NaAu3HfTe4 (P-43m)

This crystal was modelled from NaAu3TiTe4 (P-43m) by replacing Ti by Hf.

VASP relaxed the cell in r2SCAN, with PBE PAW potentials (Na_pv, Te, Hf_pv, Au), a 500 eV cutoff, Gaussian smearing of 0.1 eV. That geometry also served for the hybrid HSE06 (VASP). A copy was also relaxed with PBEsol (VASP) and the machine-learned potential SevenNet-0.

Computing times, on virtual CPUs of a shared AMD EPYC server
Method | k-points | One run
r2SCAN (VASP) | 5×5×5 | not given
r2SCAN (GPAW) | 5×5×5 | 2.5 min on 2 CPUs
PBEsol (VASP) | 5×5×5 | not given
r2SCAN+SOC (VASP) | 5×5×5 | not given
MS2 (GPAW) | 5×5×5 | 3.7 min on 2 CPUs
rMS-RPBEl (VASP) | 5×5×5 | not given
DD-PBE0 (VASP) | 3×3×3 | not given
HSE06 (VASP) | 6×6×6 | not given
SevenNet-0 | n/a | under 1 s on 1 CPU
One run is the wall time to compute the 9-atom cell from scratch, at fixed geometry with those k-points, plus any analysis of its bands, orbitals and charges, which differs between methods. HSE06 (VASP) takes its exact exchange from every second k-point along each axis. One run of DD-PBE0 (VASP) leaves out the run for its permittivity.

Spin-orbit coupling is left out of the properties listed below, though the crystal holds Te.

The crystal is cubic (P-43m). Its primitive cell in fractional coordinates:
a, b, c = 6.534, 6.534, 6.534 Å; α, β, γ = 90°, 90°, 90°
Na 0 0 0
Hf 0.5 0.5 0.5
Te 0.2592 0.2592 0.2592
Te 0.2592 0.7408 0.7408
Te 0.7408 0.7408 0.2592
Te 0.7408 0.2592 0.7408
Au 0 0.5 0.5
Au 0.5 0 0.5
Au 0.5 0.5 0

Na has 4 Te at 2.93 Å.

At 0 K, SevenNet-0 finds a vibration that is very soft or unstable.

Property | r2SCAN | HSE06 | PBEsol | SevenNet-0
Band gap (eV) | 0.83 | 1.35 | 0.56 | n/a
Formation energy (eV/atom) | −0.522 | n/a | −0.400 | −0.501
Volume per atom (Å³) | 31.00 | n/a | 30.12 | 32.41
Harmonic-mean electron mass (m_e) | 0.141 | n/a | 0.120 | n/a
Harmonic-mean hole mass (m_e) | 0.32 | n/a | 0.30 | n/a

In r2SCAN the gap is indirect; the valence edge is mainly Te p and Au d; the conduction edge is mainly Au s and Te s.